Mn3TlO4 (Fm-3m)

The starting structure is that of Pd3TlO4 (Fm-3m), with Pd replaced by Mn.

VASP relaxed the atoms and the lattice in PBE+U, with PBE PAW potentials (O, Mn_pv, Tl_d), a 520 eV cutoff, Gaussian smearing of 0.05 eV, U = 3.9 eV on Mn d and 4×4×4 k-points along the computed cell's own vectors. r2SCAN was run once at that geometry, with no U, from the same starting spins. The spins are collinear and spin–orbit coupling is left out, so no moment has an orbital part. An atom's moment is the part within a sphere round it, so the atoms' moments needn't add up to the cell's. In a test, such moments on V to Ni lay typically 0.2 to 0.4 μB from measured ordered moments. In a test, a search of spin orders like the one below ended with antiparallel spins for three in four known antiferromagnets, and with parallel ones for seven in eight ferromagnets.

Computing times, on virtual CPUs of a shared Intel Xeon server
Method | k-points | Work | Runs | Total CPU time
PBE+U (VASP) | 4×4×4 | 1 cell of 16 atoms, relaxed | 5 | 71 min
r2SCAN (VASP) | 4×4×4 | 1 cell of 16 atoms, fixed geometry | 1 | 15 min
A total includes any relaxation, mostly from another method's geometry, and further runs for band edges, spin states, other properties or references, whose cells and meshes can differ.

In a metal, r2SCAN tends to overstate moments. The PBE+U formation energy is against the pure elements, each relaxed by the same method but with no U on Mn. It includes the fitted corrections of Wang et al. (2021) that the Materials Project uses: −0.687 eV for each O and −1.668 eV for each Mn. In a test on known compounds, such values lay typically 0.05 eV per atom from measured enthalpies, and over 0.18 in one case of ten. It doesn't show whether the crystal is stable against other compounds.

Property | Method and value
Net spin moment of the 16-atom cell | PBE+U gives 24.37 μB, r2SCAN gives 24.03 μB
Formation energy | PBE+U gives −1.534 eV/atom
Volume | PBE+U gives 14.19 Å³ per atom

In PBE+U the state given has parallel spins, and no gap or one of under 0.1 eV. Its spins started with sizes of 5 μB on Mn. The crystal was first relaxed from a start with parallel spins, and two other patterns of signs were then tried at that geometry. The first state is the one given. The nearest other had antiparallel spins that don't cancel, with a net moment of 15.85 μB for this cell, and lay 82 meV per atom of Mn above it. An order that wasn't tried may lie lower. The relaxation kept the symmetry of the atoms and their starting spins. Any distortions of under 0.02 Å were then averaged out.

The crystal is cubic (Fm-3m). Its 16-atom cell in POSCAR format:
Mn3TlO4
1.0
0 4.8418 4.8418
4.8418 0 4.8418
4.8418 4.8418 0
O Mn Tl
8 6 2
Direct
0.1441 0.5678 0.1441
0.8559 0.8559 0.4322
0.8559 0.8559 0.8559
0.4322 0.8559 0.8559
0.1441 0.1441 0.1441
0.5678 0.1441 0.1441
0.8559 0.4322 0.8559
0.1441 0.1441 0.5678
0 0.5 0.5
0 0.5 0
0 0 0.5
0.5 0 0
0.5 0.5 0
0.5 0 0.5
0.5 0.5 0.5
0 0 0

Spin moments in μB, in the same order of atoms:
PBE+U: −0.08 −0.08 −0.08 −0.08 −0.08 −0.08 −0.08 −0.08 4.20 4.20 4.20 4.20 4.20 4.20 −0.27 0.07
r2SCAN: −0.02 −0.02 −0.02 −0.02 −0.02 −0.02 −0.02 −0.02 4.02 4.02 4.02 4.02 4.02 4.02 −0.23 0.08